Relaxed structures: HfTi3AlN3

A uniaxial stress strained HfTi3AlN3 along [0001]. Positive strain is tensile. Indices refer to the conventional cell of the ordered crystal (P-3m1). The atoms and the rest of the lattice relaxed, so that the only stress is the imposed one.

HfTi3AlN3 (P-3m1), +1.2% uniaxial strain along [0001], relaxed in LDA (VASP):
{"group": "P-3m1", "cell": {"a": 2.987, "c": 23.779}, "sites": [["Al", "2d", "1/3", "2/3", 0.2573], ["Hf", "2c", 0, 0, 0.1568], ["N", "1a", 0, 0, 0], ["N", "1b", 0, 0, 0.5], ["N", "2d", "1/3", "2/3", 0.6023], ["N", "2d", "1/3", "2/3", 0.8989], ["Ti", "2c", 0, 0, 0.3511], ["Ti", "2d", "1/3", "2/3", 0.0521], ["Ti", "2d", "1/3", "2/3", 0.448]]}

HfTi3AlN3 (P-3m1), +2.4% uniaxial strain along [0001], relaxed in LDA (VASP):
{"group": "P-3m1", "cell": {"a": 2.979, "c": 24.061}, "sites": [["Al", "2d", "1/3", "2/3", 0.2573], ["Hf", "2c", 0, 0, 0.1563], ["N", "1a", 0, 0, 0], ["N", "1b", 0, 0, 0.5], ["N", "2d", "1/3", "2/3", 0.602], ["N", "2d", "1/3", "2/3", 0.8994], ["Ti", "2c", 0, 0, 0.3514], ["Ti", "2d", "1/3", "2/3", 0.052], ["Ti", "2d", "1/3", "2/3", 0.4481]]}

HfTi3AlN3 (P-3m1), +3.6% uniaxial strain along [0001], relaxed in LDA (VASP):
{"group": "P-3m1", "cell": {"a": 2.972, "c": 24.343}, "sites": [["Al", "2d", "1/3", "2/3", 0.2573], ["Hf", "2c", 0, 0, 0.1558], ["N", "1a", 0, 0, 0], ["N", "1b", 0, 0, 0.5], ["N", "2d", "1/3", "2/3", 0.6017], ["N", "2d", "1/3", "2/3", 0.8998], ["Ti", "2c", 0, 0, 0.3519], ["Ti", "2d", "1/3", "2/3", 0.0518], ["Ti", "2d", "1/3", "2/3", 0.4483]]}

HfTi3AlN3 (P-3m1), +3.6% uniaxial strain along [0001], other dimensions held, relaxed in LDA (VASP):
{"group": "P-3m1", "cell": {"a": 2.995, "c": 24.343}, "sites": [["Al", "2d", "1/3", "2/3", 0.2572], ["Hf", "2c", 0, 0, 0.1554], ["N", "1a", 0, 0, 0], ["N", "1b", 0, 0, 0.5], ["N", "2d", "1/3", "2/3", 0.6015], ["N", "2d", "1/3", "2/3", 0.8999], ["Ti", "2c", 0, 0, 0.3523], ["Ti", "2d", "1/3", "2/3", 0.0517], ["Ti", "2d", "1/3", "2/3", 0.4484]]}
